Relaxed structures: Ge2ZrTiO8

Biaxial strain was applied to Ge2ZrTiO8 in the (001) plane. Positive strain is tensile. Indices refer to the conventional cell of the ordered crystal (P2). The atoms and the rest of the lattice relaxed, so that the only stress is the imposed one.

Ge2ZrTiO8 (P2), unstable to distortion according to a learned potential, relaxed in r2SCAN (VASP):
{"group": "P2", "cell": {"a": 5.369, "b": 5.387, "c": 5.521, "beta": 119.01}, "sites": [["Ge", "1b", 0, 0.2556, 0.5], ["Ge", "1c", 0.5, 0.4873, 0], ["O", "2e", 0.1943, 0.0179, 0.4076], ["O", "2e", 0.2089, 0.2514, 0.9121], ["O", "2e", 0.2856, 0.7432, 0.0665], ["O", "2e", 0.2906, 0.4889, 0.6017], ["Ti", "1a", 0, 0.0011, 0], ["Zr", "1d", 0.5, 0.7532, 0.5]]}

Ge2ZrTiO8 (P2), -1.5% biaxial strain in the (001) plane, relaxed in r2SCAN (VASP):
{"group": "P2", "cell": {"a": 5.288, "b": 5.307, "c": 5.593, "beta": 118.11}, "sites": [["Ge", "1b", 0, 0.2551, 0.5], ["Ge", "1c", 0.5, 0.4891, 0], ["O", "2e", 0.1906, 0.0181, 0.4023], ["O", "2e", 0.2101, 0.2509, 0.9132], ["O", "2e", 0.2895, 0.7424, 0.0733], ["O", "2e", 0.2906, 0.4886, 0.6053], ["Ti", "1a", 0, 0.0032, 0], ["Zr", "1d", 0.5, 0.7525, 0.5]]}

Ge2ZrTiO8 (P2), -1.5% biaxial strain in the (001) plane, relaxed in PBE (VASP):
{"group": "P2", "cell": {"a": 5.342, "b": 5.356, "c": 5.656, "beta": 117.95}, "sites": [["Ge", "1b", 0, 0.2561, 0.5], ["Ge", "1c", 0.5, 0.4872, 0], ["O", "2e", 0.1903, 0.0177, 0.3996], ["O", "2e", 0.2079, 0.2495, 0.9102], ["O", "2e", 0.29, 0.7431, 0.0768], ["O", "2e", 0.2922, 0.4907, 0.6061], ["Ti", "1a", 0, 0.0003, 0], ["Zr", "1d", 0.5, 0.7546, 0.5]]}

Ge2ZrTiO8 (P2), -0.75% biaxial strain in the (001) plane, relaxed in r2SCAN (VASP):
{"group": "P2", "cell": {"a": 5.328, "b": 5.347, "c": 5.555, "beta": 118.59}, "sites": [["Ge", "1b", 0, 0.2553, 0.5], ["Ge", "1c", 0.5, 0.4884, 0], ["O", "2e", 0.1925, 0.0179, 0.4051], ["O", "2e", 0.2094, 0.2512, 0.9125], ["O", "2e", 0.2875, 0.7428, 0.0697], ["O", "2e", 0.2906, 0.4887, 0.6034], ["Ti", "1a", 0, 0.0023, 0], ["Zr", "1d", 0.5, 0.7527, 0.5]]}

Ge2ZrTiO8 (P2), -0.75% biaxial strain in the (001) plane, relaxed in PBE (VASP):
{"group": "P2", "cell": {"a": 5.382, "b": 5.397, "c": 5.618, "beta": 118.4}, "sites": [["Ge", "1b", 0, 0.2565, 0.5], ["Ge", "1c", 0.5, 0.4858, 0], ["O", "2e", 0.1923, 0.0176, 0.4022], ["O", "2e", 0.207, 0.2498, 0.9092], ["O", "2e", 0.2879, 0.7437, 0.0733], ["O", "2e", 0.2925, 0.4909, 0.6046], ["Ti", "1a", 0, 0.9984, 0], ["Zr", "1d", 0.5, 0.7552, 0.5]]}

Ge2ZrTiO8 (P2), +0.75% biaxial strain in the (001) plane, relaxed in r2SCAN (VASP):
{"group": "P2", "cell": {"a": 5.409, "b": 5.428, "c": 5.49, "beta": 119.39}, "sites": [["Ge", "1b", 0, 0.256, 0.5], ["Ge", "1c", 0.5, 0.4859, 0], ["O", "2e", 0.196, 0.0181, 0.4099], ["O", "2e", 0.2086, 0.2515, 0.9119], ["O", "2e", 0.2838, 0.7436, 0.0636], ["O", "2e", 0.2906, 0.4892, 0.6002], ["Ti", "1a", 0, 0.9995, 0], ["Zr", "1d", 0.5, 0.7539, 0.5]]}

Ge2ZrTiO8 (P2), +0.75% biaxial strain in the (001) plane, relaxed in PBE (VASP):
{"group": "P2", "cell": {"a": 5.464, "b": 5.479, "c": 5.553, "beta": 119.2}, "sites": [["Ge", "1b", 0, 0.2574, 0.5], ["Ge", "1c", 0.5, 0.4821, 0], ["O", "2e", 0.1956, 0.0177, 0.4066], ["O", "2e", 0.2059, 0.2503, 0.9082], ["O", "2e", 0.2838, 0.7451, 0.0672], ["O", "2e", 0.2933, 0.4918, 0.6022], ["Ti", "1a", 0, 0.994, 0], ["Zr", "1d", 0.5, 0.7568, 0.5]]}

Ge2ZrTiO8 (P2), +1.5% biaxial strain in the (001) plane, relaxed in r2SCAN (VASP):
{"group": "P2", "cell": {"a": 5.449, "b": 5.468, "c": 5.462, "beta": 119.76}, "sites": [["Ge", "1b", 0, 0.2564, 0.5], ["Ge", "1c", 0.5, 0.4845, 0], ["O", "2e", 0.1975, 0.0181, 0.412], ["O", "2e", 0.2084, 0.2517, 0.9118], ["O", "2e", 0.2819, 0.744, 0.0609], ["O", "2e", 0.2907, 0.4895, 0.5989], ["Ti", "1a", 0, 0.9979, 0], ["Zr", "1d", 0.5, 0.7545, 0.5]]}

Ge2ZrTiO8 (P2), +1.5% biaxial strain in the (001) plane, relaxed in PBE (VASP):
{"group": "P2", "cell": {"a": 5.504, "b": 5.519, "c": 5.526, "beta": 119.56}, "sites": [["Ge", "1b", 0, 0.2578, 0.5], ["Ge", "1c", 0.5, 0.4794, 0], ["O", "2e", 0.197, 0.0178, 0.4084], ["O", "2e", 0.2056, 0.2506, 0.9078], ["O", "2e", 0.2816, 0.7459, 0.0647], ["O", "2e", 0.2938, 0.4925, 0.6014], ["Ti", "1a", 0, 0.9911, 0], ["Zr", "1d", 0.5, 0.758, 0.5]]}

Ge2ZrTiO8 (P2), +1.5% biaxial strain in the (001) plane, other dimensions held, relaxed in r2SCAN (VASP):
{"group": "P2", "cell": {"a": 5.449, "b": 5.468, "c": 5.541, "beta": 119.37}, "sites": [["Ge", "1b", 0, 0.2563, 0.5], ["Ge", "1c", 0.5, 0.4848, 0], ["O", "2e", 0.195, 0.0179, 0.4075], ["O", "2e", 0.2069, 0.2514, 0.9088], ["O", "2e", 0.2848, 0.7441, 0.0666], ["O", "2e", 0.2923, 0.4897, 0.6027], ["Ti", "1a", 0, 0.9982, 0], ["Zr", "1d", 0.5, 0.7544, 0.5]]}

Ge2ZrTiO8 (P2), +1.5% biaxial strain in the (001) plane, other dimensions held, relaxed in PBE (VASP):
{"group": "P2", "cell": {"a": 5.504, "b": 5.519, "c": 5.603, "beta": 119.18}, "sites": [["Ge", "1b", 0, 0.2577, 0.5], ["Ge", "1c", 0.5, 0.4796, 0], ["O", "2e", 0.1947, 0.0175, 0.4042], ["O", "2e", 0.2044, 0.2503, 0.9051], ["O", "2e", 0.2842, 0.7461, 0.0701], ["O", "2e", 0.2955, 0.4927, 0.6049], ["Ti", "1a", 0, 0.9915, 0], ["Zr", "1d", 0.5, 0.758, 0.5]]}
